Relaxed structures from a DFT study of Hf on Be's site in BeO (P63mc)

They can include metastable forms and reference structures, such as a clean host or a free molecule. Learned potentials proposed many of the starting structures, and made any amorphous part.

A periodic cell (Be111HfO112, charge -4), relaxed in r2SCAN:
224
Lattice="-1.3454 11.6517 -4.3705 -9.4179 6.991 4.3705 9.4179 -2.3303 8.741" pbc="T T T"
O -1.346 8.519 -2.709
O -2.694 10.796 -2.591
O 0.004 10.792 -2.589
O -4.11 13.245 -2.594
Be -2.716 12.417 -2.163
Be -1.348 10.054 -2.119
O -1.398 5.519 -0.532
O -2.702 7.791 -0.533
O 0.003 7.781 -0.526
O -4.056 10.086 -0.515
O -1.346 10.086 -0.48
O 1.361 10.088 -0.502
O -5.41 12.422 -0.516
O -2.717 12.417 -0.492
O -6.72 14.742 -0.536
Hf 0.001 1.556 -0.406
O -0.002 3.541 -0.146
Be -2.719 6.249 -0.01
Be -0.001 6.214 -0.015
Be -1.349 8.542 0.01
Be 1.356 8.544 0.005
Be -4.054 8.552 0.008
Be -2.711 10.869 0.024
Be 0.006 10.874 0.014
Be -6.735 13.194 0.01
Be -4.058 13.195 0.019
Be -1.351 13.2 -0.012
Be -8.062 15.499 -0.007
Be -5.394 15.539 0.004
Be -1.399 4.013 0.123
Be 1.395 4.013 0.124
Be -5.406 10.865 0.07
Be -9.333 17.76 0.126
O -5.386 6.218 1.645
O -6.703 8.519 1.56
O -4.031 8.549 1.644
O 1.35 8.545 1.65
O 4.039 8.552 1.641
O -8.085 10.918 1.561
O -5.276 10.939 1.629
O 2.686 10.877 1.648
O -9.419 13.212 1.649
O -6.724 13.216 1.649
O -1.351 13.202 1.644
O -5.393 15.546 1.645
O -4.065 3.902 1.655
O -2.706 6.237 1.654
O 0.001 6.217 1.655
O 2.706 6.237 1.654
O -1.34 8.54 1.654
O -2.667 10.87 1.661
O 0.005 10.868 1.656
O -4.035 13.23 1.655
O -8.066 15.517 1.662
O -0.002 1.55 1.846
O -1.421 3.936 1.778
O 1.415 3.933 1.779
Be 1.365 0.764 2.205
Be -2.739 3.131 2.243
Be -0.004 3.129 2.189
Be 2.734 3.128 2.244
Be -4.062 5.449 2.173
Be 4.059 5.444 2.17
Be -1.366 5.468 2.215
Be 1.366 5.467 2.215
Be -5.423 7.796 2.167
Be -2.707 7.784 2.174
Be 0.006 7.772 2.172
Be 2.718 7.786 2.173
Be -4.073 10.12 2.171
Be -1.344 10.106 2.179
Be 1.356 10.112 2.177
Be 4.077 10.131 2.17
Be -8.07 12.387 2.169
Be -5.384 12.392 2.173
Be -2.699 12.43 2.177
Be -0.005 12.433 2.183
Be -9.42 14.742 2.183
Be -6.725 14.747 2.187
Be -4.042 14.759 2.172
Be -8.06 17.064 2.229
Be -7.394 9.718 2.431
O 5.386 3.116 3.824
O -6.69 5.353 3.835
O -4.037 5.437 3.825
O 4.032 5.418 3.821
O -1.349 5.468 3.849
O 1.35 5.465 3.849
O 5.342 7.687 3.83
O -5.292 7.774 3.834
O -2.672 7.782 3.814
O 0.007 7.783 3.815
O 2.694 7.777 3.813
O -4.035 10.103 3.835
O -1.35 10.111 3.821
O 1.322 10.11 3.817
O 3.946 10.11 3.833
O -5.382 12.432 3.84
O -2.701 12.432 3.815
O 0.003 12.43 3.819
O -8.024 12.51 3.84
O -6.711 14.78 3.838
O -4.05 14.753 3.806
O 1.361 0.766 3.875
O 4.054 0.76 3.853
O -2.712 3.115 3.876
O -0.001 3.125 3.856
O 2.71 3.105 3.878
O -6.76 10.082 3.932
O -7.699 7.551 4.209
O 6.352 9.882 4.209
Be -2.71 6.233 4.344
Be 2.713 6.229 4.344
Be -1.347 8.566 4.335
Be 1.362 8.564 4.333
Be -5.395 10.87 4.341
Be 4.055 -0.775 4.387
Be 2.707 1.54 4.39
Be 5.401 1.552 4.428
Be -1.35 3.881 4.353
Be 1.35 3.878 4.354
Be 4.049 3.876 4.384
Be -5.393 6.218 4.355
Be 0.002 6.233 4.352
Be 5.373 6.182 4.357
Be -4.006 8.558 4.359
Be 4.049 8.556 4.354
Be -2.702 10.892 4.362
Be -0.011 10.892 4.363
Be 2.655 10.888 4.359
Be -6.701 13.237 4.363
Be -4.032 13.209 4.358
Be -1.348 13.218 4.412
Be -5.363 15.554 4.365
Be 6.641 8.438 4.497
Be -6.595 8.523 4.496
Be 5.248 10.856 4.497
O -2.727 15.534 5.927
O 2.668 1.547 6.025
O 5.271 1.626 5.987
O -1.353 3.874 5.974
O 1.349 3.869 5.974
O 4.024 3.911 6.018
O 6.719 3.891 6.009
O -5.395 6.217 6.021
O -2.722 6.233 5.965
O 0 6.227 5.975
O 2.72 6.236 5.965
O 5.379 6.204 6.017
O -4.027 8.549 6.014
O -1.36 8.563 5.956
O 1.372 8.563 5.956
O 4.047 8.554 6.015
O -5.362 10.888 6.023
O -2.705 10.858 6.004
O 0.01 10.855 6.002
O 2.674 10.883 6.016
O -1.347 13.076 5.974
O -4.035 13.205 6.001
O 1.34 13.197 6.006
O -6.657 8.581 6.147
Be 0.005 7.831 6.449
Be 4.071 0.8 6.539
Be -0.002 3.103 6.532
Be 2.698 3.099 6.538
Be 5.381 3.075 6.538
Be 8.065 3.067 6.535
Be -4.05 5.445 6.541
Be -1.394 5.421 6.452
Be 1.396 5.419 6.452
Be 4.043 5.437 6.547
Be 6.723 5.425 6.548
Be -2.691 7.782 6.536
Be 2.701 7.779 6.534
Be -1.35 10.117 6.529
Be 1.342 10.109 6.54
Be 2.672 12.438 6.547
Be -2.659 12.45 6.526
Be -0.037 12.451 6.53
Be -3.989 14.78 6.533
Be 5.366 7.748 6.601
Be -5.354 7.769 6.6
Be -4.029 10.103 6.553
Be 4.006 10.101 6.6
Be 7.394 0.397 6.8
Be -1.345 15.533 6.801
O -1.417 5.404 8.019
O 1.417 5.4 8.018
O 0.001 7.861 8.016
O 4.033 0.781 8.204
O -0.001 3.106 8.158
O 2.705 3.094 8.175
O 5.377 3.114 8.209
O -4.048 5.44 8.175
O 4.051 5.433 8.182
O -2.686 7.776 8.159
O 2.687 7.771 8.16
O -1.351 10.124 8.169
O 1.343 10.121 8.178
O -2.691 12.427 8.199
O -0.002 12.427 8.206
O 6.755 0.763 8.301
Be 0.001 6.222 8.277
O -1.345 14.794 8.303
Be 2.688 1.558 8.731
Be 5.389 1.551 8.71
Be -1.342 3.886 8.703
Be 1.345 3.882 8.703
Be 4.026 3.885 8.733
Be -2.687 6.226 8.706
Be 2.689 6.218 8.707
Be 1.345 8.55 8.707
Be -1.345 8.555 8.704
Be -2.688 10.876 8.732
Be -0.007 10.874 8.733
Be -1.348 13.218 8.711
O 0.001 6.222 9.726
O 1.381 3.877 10.298
O -2.716 6.191 10.3
O -1.332 8.588 10.299
Be -1.094 5.585 10.698
Be 1.097 5.586 10.696
Be -0.002 7.485 10.7
Be 2.644 3.125 10.904

A periodic cell (Be111HfO112, charge -3, atomic moments summing to 0.7 μB), relaxed in r2SCAN:
224
Lattice="-1.3454 11.6517 -4.3705 -9.4179 6.991 4.3705 9.4179 -2.3303 8.741" pbc="T T T"
O -1.337 8.526 -2.71
O -2.697 10.791 -2.581
O 0.014 10.827 -2.623
O -4.112 13.238 -2.584
Be -2.717 12.411 -2.153
Be -1.338 10.063 -2.13
O -1.384 5.517 -0.53
O -2.7 7.79 -0.532
O 0.007 7.782 -0.531
O -4.066 10.087 -0.498
O -1.341 10.087 -0.485
O 1.362 10.091 -0.513
O -5.405 12.407 -0.498
O -2.714 12.412 -0.485
O -6.715 14.737 -0.534
Hf -0.057 1.517 -0.388
O 0.033 3.526 -0.305
Be -2.71 6.243 -0.008
Be 0.008 6.225 -0.01
Be -4.05 8.54 0.01
Be -1.344 8.54 0.009
Be 1.359 8.548 0.003
Be -5.412 10.857 0.031
Be -2.704 10.865 0.018
Be 0.011 10.868 0.019
Be -6.736 13.196 0.013
Be -4.051 13.195 0.016
Be -1.345 13.196 -0.008
Be -8.059 15.501 -0.006
Be -5.387 15.536 0.004
Be -1.361 4.007 0.095
Be -9.321 17.786 0.098
O -5.38 6.214 1.648
O -6.702 8.547 1.606
O 1.351 8.546 1.648
O 4.042 8.551 1.646
O -8.056 10.898 1.607
O 2.688 10.875 1.646
O -1.353 13.195 1.644
O -5.385 15.54 1.645
O -4.051 3.894 1.657
O -1.376 3.918 1.743
O 1.402 3.915 1.735
O -2.698 6.228 1.655
O 0.007 6.215 1.654
O 2.711 6.232 1.655
O -4.033 8.546 1.65
O -1.342 8.542 1.654
O -5.396 10.867 1.671
O -2.699 10.868 1.662
O -0.001 10.87 1.658
O -9.414 13.207 1.651
O -6.723 13.21 1.655
O -4.048 13.198 1.657
O -8.061 15.522 1.66
O -0.001 1.546 1.848
Be 1.365 0.771 2.225
Be -2.718 3.128 2.233
Be 0.01 3.117 2.213
Be 2.725 3.116 2.226
Be -4.05 5.44 2.175
Be 4.063 5.442 2.176
Be -1.352 5.458 2.206
Be 1.369 5.455 2.202
Be -5.406 7.769 2.182
Be -2.697 7.774 2.177
Be 0.009 7.772 2.172
Be 2.716 7.785 2.175
Be -6.801 10.055 2.203
Be -4.053 10.095 2.189
Be -1.347 10.104 2.182
Be 1.356 10.11 2.178
Be 4.079 10.128 2.17
Be -8.079 12.408 2.185
Be -5.392 12.415 2.192
Be -2.693 12.429 2.188
Be 0 12.432 2.188
Be -9.415 14.746 2.181
Be -6.721 14.755 2.19
Be -4.04 14.753 2.176
Be -8.056 17.073 2.218
O 4.052 0.761 3.844
O 5.391 3.112 3.826
O -6.681 5.358 3.84
O -4.026 5.432 3.828
O 4.034 5.413 3.822
O -1.341 5.454 3.843
O 1.355 5.451 3.839
O 5.343 7.679 3.834
O -5.278 7.77 3.837
O -2.665 7.776 3.816
O 0.011 7.777 3.815
O 2.696 7.771 3.816
O -4.027 10.104 3.836
O -1.349 10.109 3.821
O 1.324 10.106 3.82
O 3.942 10.106 3.838
O -5.371 12.435 3.84
O -2.695 12.43 3.821
O 0.008 12.428 3.822
O -8.014 12.518 3.843
O -6.705 14.784 3.837
O -4.043 14.753 3.807
O 1.365 0.761 3.88
O -2.702 3.112 3.873
O 0.003 3.121 3.864
O 2.71 3.099 3.862
O -6.715 10.102 3.875
O -7.692 7.579 4.061
O 6.322 9.864 4.232
Be -2.695 6.226 4.349
Be 0.009 6.225 4.349
Be 2.714 6.222 4.344
Be -1.339 8.56 4.339
Be 1.364 8.559 4.337
Be 4.057 -0.775 4.384
Be 2.711 1.54 4.391
Be 5.401 1.55 4.428
Be -1.345 3.88 4.364
Be 1.358 3.874 4.357
Be 4.051 3.871 4.38
Be -5.375 6.212 4.359
Be 5.373 6.175 4.36
Be -6.592 8.535 4.448
Be 4.047 8.549 4.355
Be -3.994 8.551 4.368
Be -5.371 10.881 4.375
Be -2.69 10.892 4.371
Be -0.007 10.889 4.364
Be 2.653 10.885 4.361
Be -8.006 10.993 4.446
Be -6.694 13.246 4.372
Be -4.02 13.213 4.37
Be -1.34 13.215 4.417
Be -5.358 15.555 4.37
Be 6.633 8.422 4.506
Be 5.229 10.854 4.505
O -2.723 15.533 5.925
O 2.672 1.546 6.025
O 5.278 1.618 5.99
O -1.35 3.868 5.988
O 1.352 3.861 5.978
O 4.029 3.904 6.018
O 6.726 3.886 6.011
O -5.383 6.214 6.018
O -2.706 6.226 5.976
O 0.008 6.22 5.976
O 2.72 6.229 5.972
O 5.381 6.198 6.026
O -4.022 8.545 6.015
O 4.046 8.548 6.024
O -1.355 8.561 5.962
O 1.373 8.56 5.967
O -5.362 10.882 6.024
O -2.701 10.859 6.008
O 0.01 10.851 6.005
O 2.677 10.876 6.025
O -1.34 13.079 5.98
O -4.03 13.204 6.008
O 1.347 13.201 6.011
O -6.673 8.569 6.104
Be 4.074 0.795 6.543
Be 0.004 3.096 6.538
Be 2.704 3.095 6.541
Be 5.386 3.069 6.538
Be 8.066 3.075 6.54
Be -4.038 5.442 6.546
Be -1.374 5.422 6.474
Be 1.394 5.412 6.456
Be 4.043 5.429 6.548
Be 6.731 5.424 6.548
Be -2.684 7.778 6.541
Be 0.005 7.822 6.453
Be 2.697 7.77 6.53
Be -1.348 10.114 6.534
Be 1.34 10.106 6.545
Be -0.03 12.446 6.531
Be 2.678 12.433 6.548
Be -2.653 12.451 6.534
Be -3.99 14.781 6.535
Be 5.365 7.739 6.603
Be -5.357 7.769 6.587
Be -4.022 10.098 6.56
Be 4.004 10.094 6.603
Be 7.371 0.384 6.799
Be -1.363 15.512 6.798
O 1.424 5.392 8.029
O 0.001 7.858 8.026
O -1.38 5.417 8.055
O 4.042 0.779 8.211
O 0.007 3.101 8.163
O 2.708 3.092 8.181
O 5.385 3.111 8.209
O -4.038 5.44 8.178
O 4.047 5.431 8.194
O -2.683 7.778 8.165
O 2.681 7.763 8.174
O -1.348 10.12 8.176
O 1.347 10.11 8.193
O -2.685 12.43 8.206
O 0.004 12.426 8.206
O 6.77 0.757 8.302
Be 0.029 6.23 8.329
O -1.344 14.802 8.302
Be 5.4 1.55 8.713
Be 2.695 1.553 8.734
Be -1.333 3.882 8.708
Be 1.349 3.872 8.702
Be 4.035 3.876 8.734
Be -2.682 6.227 8.709
Be 2.683 6.201 8.711
Be 1.33 8.545 8.711
Be -1.347 8.555 8.703
Be -2.686 10.878 8.734
Be -0.006 10.877 8.733
Be -1.339 13.22 8.712
O 0.114 6.28 9.787
O 1.393 3.895 10.309
O -2.71 6.19 10.297
O -1.309 8.582 10.31
Be 1.17 5.52 10.735
Be -1.054 5.604 10.685
Be -0.014 7.573 10.733
Be 2.656 3.116 10.911

A periodic cell (Be111HfO112, charge -1, atomic moments summing to 0.7 μB), relaxed in r2SCAN:
224
Lattice="-1.3454 11.6517 -4.3705 -9.4179 6.991 4.3705 9.4179 -2.3303 8.741" pbc="T T T"
O -1.354 8.544 -2.724
O 0.015 10.815 -2.665
O -2.698 10.872 -2.737
O -4.035 13.198 -2.738
Be -1.355 10.09 -2.175
Be -2.67 12.427 -2.192
O -0.069 3.513 -0.611
O -5.377 12.423 -0.552
O -1.406 5.539 -0.531
O -2.703 7.795 -0.542
O -0.006 7.79 -0.537
O -4.033 10.096 -0.55
O -1.352 10.101 -0.53
O 1.344 10.089 -0.523
O -2.691 12.423 -0.535
O -6.699 14.712 -0.54
Be -1.421 4.002 0.008
Be -0.01 6.245 -0.011
Be -2.724 6.261 0.005
Be 1.345 8.543 0.004
Be -4.037 8.562 -0.002
Be -1.353 8.556 0
Be -5.379 10.87 0.05
Be -2.701 10.875 0.006
Be -0.006 10.869 0.009
Be 2.676 10.869 0.007
Be -6.713 13.175 -0.004
Be -4.036 13.192 -0.001
Be -1.346 13.202 -0.004
Be -8.033 15.457 0.007
Be -5.367 15.513 -0.008
Be -9.291 17.689 0.082
O -4.033 3.871 1.644
O -0.002 6.216 1.647
O -6.584 8.476 1.614
O -3.979 8.549 1.641
O -1.329 8.545 1.649
O 4.011 8.537 1.648
O -8.108 10.907 1.594
O -5.28 10.926 1.617
O -6.72 13.201 1.641
O -4.024 13.223 1.644
O -1.347 13.214 1.65
O -5.379 15.529 1.64
O 0.053 1.534 1.733
O -1.356 3.89 1.652
O 1.338 3.897 1.665
O -5.35 6.189 1.663
O -2.686 6.22 1.658
O 2.687 6.215 1.655
O 1.337 8.54 1.654
O -2.666 10.879 1.651
O -0.014 10.875 1.657
O 2.626 10.881 1.651
O -9.43 13.216 1.65
O -8.06 15.508 1.661
Be 1.375 0.751 2.217
Be -2.688 3.095 2.178
Be 0.004 3.094 2.19
Be 2.695 3.11 2.196
Be -4.017 5.422 2.187
Be -1.343 5.44 2.19
Be 1.34 5.445 2.194
Be 4.026 5.427 2.181
Be -5.283 7.767 2.187
Be -2.665 7.777 2.186
Be 0.001 7.766 2.187
Be 2.677 7.761 2.187
Be -4.059 10.122 2.167
Be -1.353 10.102 2.186
Be 1.312 10.097 2.189
Be 3.944 10.096 2.183
Be -8.06 12.428 2.17
Be -5.377 12.383 2.164
Be -2.696 12.43 2.175
Be -0.015 12.433 2.185
Be -6.714 14.738 2.184
Be -9.419 14.758 2.183
Be -4.038 14.751 2.175
Be -8.053 17.059 2.21
Be -7.319 9.696 2.39
O 6.408 9.951 3.7
O -2.68 3.095 3.827
O 0.002 3.111 3.846
O 2.681 3.108 3.849
O 5.37 3.113 3.835
O -6.637 5.294 3.843
O -4 5.412 3.835
O -1.333 5.434 3.837
O 1.339 5.437 3.84
O 4.015 5.424 3.837
O 5.33 7.711 3.824
O -5.221 7.754 3.847
O -2.64 7.766 3.836
O 0.005 7.765 3.838
O 2.669 7.756 3.837
O -4.031 10.102 3.839
O -1.352 10.103 3.838
O 1.309 10.097 3.838
O 3.933 10.092 3.834
O -5.387 12.419 3.835
O -2.693 12.434 3.833
O -0.013 12.434 3.836
O -8.043 12.501 3.833
O -4.054 14.749 3.823
O -6.724 14.768 3.835
O 1.357 0.763 3.863
O 4.039 0.77 3.855
Hf -9.262 8.511 3.855
O -6.775 10.054 3.916
O -7.573 7.446 3.964
Be -5.397 10.864 4.34
Be -2.708 15.524 4.34
Be 2.687 1.553 4.381
Be 5.372 1.562 4.373
Be -1.343 3.877 4.367
Be 1.339 3.889 4.383
Be 4.022 3.882 4.374
Be -5.338 6.184 4.367
Be -2.674 6.211 4.365
Be 0.002 6.214 4.379
Be 2.676 6.209 4.381
Be 5.355 6.193 4.369
Be 1.336 8.543 4.376
Be 4.002 8.534 4.365
Be 6.649 8.486 4.359
Be -3.958 8.555 4.375
Be -1.327 8.551 4.372
Be -2.7 10.883 4.365
Be -0.019 10.882 4.373
Be 2.639 10.875 4.376
Be 5.271 10.862 4.358
Be -8.073 10.99 4.397
Be -6.709 13.225 4.366
Be -4.047 13.195 4.357
Be -1.353 13.217 4.376
Be 1.332 13.21 4.369
Be -5.389 15.536 4.362
Be -6.528 8.491 4.467
O 6.542 -0.76 5.974
O 2.67 1.568 6.029
O 5.337 1.576 6.02
O -1.348 3.887 6.013
O 1.337 3.897 6.034
O 4.02 3.894 6.02
O 6.691 3.922 6.012
O -5.377 6.206 6.022
O -2.697 6.218 6.01
O -0.011 6.219 6.025
O 2.675 6.214 6.032
O 5.365 6.22 6.014
O -4.017 8.55 6.031
O 1.341 8.546 6.021
O 4.028 8.542 6.01
O -1.345 8.554 6.017
O -5.386 10.873 6.02
O -2.696 10.886 6.018
O -0.01 10.88 6.019
O 2.682 10.867 6.019
O -4.052 13.191 6.011
O -1.348 13.219 6.028
O 1.353 13.177 6.014
O -2.728 15.503 5.973
O -6.677 8.54 6.086
Be 6.683 0.794 6.522
Be -4.039 5.427 6.544
Be -1.36 5.437 6.55
Be -1.354 10.109 6.55
Be -2.694 12.44 6.548
Be -4.062 14.735 6.54
Be 4.005 0.786 6.553
Be -0.004 3.113 6.557
Be 2.68 3.12 6.565
Be 5.361 3.123 6.555
Be 8.032 3.156 6.553
Be 4.025 5.443 6.56
Be 1.325 5.45 6.59
Be 6.707 5.456 6.552
Be -5.351 7.756 6.587
Be -2.685 7.771 6.552
Be -0.007 7.775 6.56
Be 2.687 7.768 6.568
Be 5.368 7.772 6.558
Be -4.039 10.105 6.552
Be 1.336 10.099 6.555
Be 4.034 10.087 6.556
Be -0.006 12.432 6.556
Be 2.697 12.407 6.554
Be -1.337 14.809 6.559
O 4.016 0.779 8.203
O 6.708 0.778 8.189
O -0.003 3.112 8.204
O 2.686 3.115 8.211
O 5.368 3.113 8.207
O -4.065 5.428 8.185
O -1.398 5.424 8.174
O 4.042 5.433 8.194
O 1.31 5.46 8.25
O -2.709 7.776 8.192
O -0.021 7.795 8.187
O 2.691 7.765 8.203
O -1.362 10.117 8.191
O 1.339 10.102 8.194
O -2.701 12.437 8.2
O -0.004 12.42 8.21
O -1.336 14.784 8.223
Be 5.362 1.557 8.733
Be 4.031 3.89 8.749
Be -2.741 6.223 8.716
Be 1.353 8.544 8.725
Be -1.375 8.568 8.728
Be -2.704 10.887 8.736
Be -0.009 10.868 8.739
Be -1.353 13.2 8.738
Be 1.341 3.903 8.761
Be -0.091 6.247 8.773
Be 2.704 6.218 8.753
O -0.443 6.38 10.31
O 1.39 3.843 10.395
O -1.446 8.646 10.354
Be -1.558 5.403 10.798
Be -0.062 7.878 10.826
Be 2.727 3.058 10.934
Be 1.641 5.33 11.066

A periodic cell (Be111HfO112, charge +1, atomic moments summing to 0.8 μB), relaxed in r2SCAN:
224
Lattice="-1.3454 11.6517 -4.3705 -9.4179 6.991 4.3705 9.4179 -2.3303 8.741" pbc="T T T"
O -1.348 8.551 -2.723
O -2.707 10.867 -2.721
O 0.01 10.867 -2.72
O -4.047 13.198 -2.719
Be -1.347 10.095 -2.178
Be -2.73 12.399 -2.107
O 0.018 3.452 -0.637
O -1.378 5.511 -0.536
O -2.699 7.79 -0.535
O -0.001 7.791 -0.535
O -4.042 10.1 -0.532
O -1.349 10.108 -0.533
O 1.345 10.101 -0.533
O -5.384 12.424 -0.532
O -2.71 12.416 -0.495
O -6.711 14.742 -0.536
Hf -0.047 1.493 -0.233
Be -1.378 4.004 0.011
Be -2.709 6.252 0.006
Be 0.002 6.253 0
Be -4.037 8.552 0
Be -1.347 8.557 0.003
Be 1.348 8.554 0.003
Be -5.38 10.877 0.003
Be -2.696 10.867 0.022
Be 0 10.869 0.02
Be -6.722 13.202 -0.001
Be -4.045 13.205 0.02
Be -1.346 13.203 0.015
Be -8.048 15.5 0.004
Be -5.371 15.528 0.001
Be -9.324 17.768 0.015
O -4.032 3.88 1.648
O -1.343 3.889 1.65
O 1.342 3.884 1.649
O -4.02 8.549 1.649
O -6.69 8.554 1.623
O -8.044 10.904 1.62
O 2.668 10.879 1.647
O -6.716 13.217 1.648
O -5.377 15.539 1.649
O -5.376 6.212 1.654
O -2.691 6.221 1.656
O 0 6.217 1.651
O 2.691 6.216 1.658
O -1.341 8.547 1.653
O 1.343 8.545 1.654
O 4.028 8.544 1.655
O -5.375 10.879 1.655
O -2.691 10.873 1.663
O -0.009 10.872 1.661
O -9.419 13.213 1.652
O -4.038 13.209 1.661
O -1.347 13.205 1.659
O -8.066 15.531 1.654
O -0.004 1.529 1.837
Be -2.692 3.108 2.192
Be -0.003 3.125 2.236
Be 2.691 3.105 2.194
Be -4.026 5.435 2.188
Be 1.343 5.447 2.195
Be 4.027 5.425 2.188
Be -1.344 5.451 2.196
Be -5.339 7.766 2.181
Be -2.678 7.773 2.191
Be 0 7.771 2.189
Be 2.679 7.765 2.191
Be -6.712 10.108 2.171
Be -4.03 10.1 2.191
Be -1.349 10.097 2.196
Be 1.328 10.097 2.19
Be 3.986 10.095 2.179
Be -5.378 12.434 2.189
Be -2.691 12.429 2.191
Be -0.004 12.427 2.191
Be -8.055 12.465 2.18
Be -9.416 14.768 2.188
Be -6.717 14.766 2.188
Be -4.039 14.76 2.188
Be -8.056 17.079 2.195
Be 1.375 0.749 2.252
O 6.361 9.915 3.746
O 4.039 0.778 3.839
O -2.682 3.101 3.839
O 2.681 3.097 3.841
O 5.378 3.107 3.838
O -6.677 5.374 3.834
O -4.013 5.426 3.837
O -1.34 5.436 3.842
O 1.339 5.432 3.842
O 4.016 5.41 3.839
O -7.737 7.623 3.756
O 5.318 7.688 3.833
O -5.284 7.762 3.835
O -2.661 7.767 3.842
O -0.001 7.762 3.841
O 2.664 7.753 3.841
O -6.735 10.093 3.835
O -4.032 10.101 3.841
O -1.353 10.097 3.845
O 1.311 10.095 3.841
O 3.927 10.088 3.834
O -5.38 12.431 3.839
O -2.69 12.43 3.841
O -0.004 12.429 3.841
O -8.036 12.507 3.834
O -6.716 14.781 3.839
O -4.042 14.758 3.835
O 1.361 0.765 3.873
O -0.001 3.119 3.869
Be -2.695 15.515 4.348
Be 4.03 -0.773 4.37
Be 2.696 1.551 4.389
Be 5.379 1.558 4.371
Be -1.346 3.888 4.388
Be 1.346 3.885 4.389
Be 4.026 3.869 4.374
Be -5.342 6.198 4.369
Be -2.677 6.213 4.375
Be -0.001 6.213 4.378
Be 2.678 6.202 4.375
Be 5.35 6.167 4.375
Be 6.621 8.417 4.385
Be -6.571 8.538 4.388
Be -3.983 8.547 4.377
Be -1.333 8.545 4.378
Be 1.329 8.541 4.376
Be 3.989 8.522 4.369
Be -5.369 10.883 4.373
Be -2.691 10.879 4.375
Be -0.018 10.876 4.375
Be 2.629 10.875 4.376
Be 5.205 10.864 4.387
Be -8.022 10.998 4.38
Be -6.705 13.243 4.377
Be -4.036 13.201 4.368
Be -1.347 13.202 4.372
Be 1.342 13.203 4.369
Be -5.381 15.546 4.369
O 6.684 -0.767 5.99
O 2.689 1.555 6.032
O 5.376 1.557 6.026
O -1.348 3.889 6.037
O 1.346 3.887 6.037
O 4.031 3.879 6.024
O 6.716 3.897 6.017
O -5.376 6.214 6.019
O -2.685 6.216 6.029
O 0 6.214 6.036
O 2.684 6.209 6.029
O 5.371 6.207 6.024
O -6.72 8.539 6.024
O -4.027 8.547 6.026
O -1.339 8.546 6.032
O 1.339 8.544 6.03
O 4.027 8.541 6.018
O -5.388 10.867 6.02
O -2.694 10.875 6.025
O -0.007 10.877 6.025
O 2.68 10.871 6.025
O -4.046 13.188 6.017
O -1.348 13.206 6.029
O 1.35 13.193 6.018
O -2.708 15.498 5.993
Be 6.715 0.785 6.541
Be -4.068 14.722 6.548
Be -1.348 14.756 6.546
Be 4.028 0.778 6.559
Be -0.001 3.104 6.556
Be 2.691 3.105 6.561
Be 5.376 3.112 6.556
Be 8.055 3.144 6.551
Be -4.032 5.436 6.553
Be -1.343 5.44 6.563
Be 1.342 5.438 6.564
Be 4.031 5.429 6.557
Be 6.719 5.445 6.557
Be -5.364 7.763 6.566
Be -2.686 7.771 6.554
Be -0.001 7.767 6.562
Be 2.684 7.765 6.552
Be 5.359 7.754 6.566
Be -4.036 10.098 6.559
Be -1.348 10.102 6.555
Be 1.335 10.1 6.557
Be 4.015 10.088 6.566
Be -2.695 12.424 6.555
Be -0.001 12.426 6.556
Be 2.693 12.419 6.557
O 4.033 0.777 8.21
O 6.748 0.762 8.207
O -0.001 3.103 8.203
O 2.693 3.106 8.208
O 5.381 3.109 8.21
O -4.04 5.442 8.2
O -1.34 5.444 8.236
O 1.338 5.443 8.236
O 4.038 5.434 8.204
O -2.695 7.774 8.2
O 0 7.763 8.233
O 2.695 7.771 8.198
O -1.348 10.105 8.204
O 1.342 10.105 8.204
O -2.694 12.43 8.208
O -0.001 12.433 8.21
O -1.35 14.801 8.212
Be 5.371 1.563 8.743
Be 1.346 3.867 8.724
Be 4.035 3.883 8.741
Be -2.712 6.227 8.718
Be 0 6.218 8.744
Be 2.709 6.223 8.723
Be -1.361 8.559 8.722
Be 1.361 8.558 8.721
Be -2.696 10.877 8.738
Be -0.003 10.877 8.739
Be -1.347 13.196 8.745
O 1.356 3.853 10.371
O -1.372 8.574 10.364
O -0.004 6.222 10.535
Be -1.478 5.362 10.827
Be 2.715 3.076 10.921
Be 1.468 5.367 10.853
Be 0 7.916 10.853
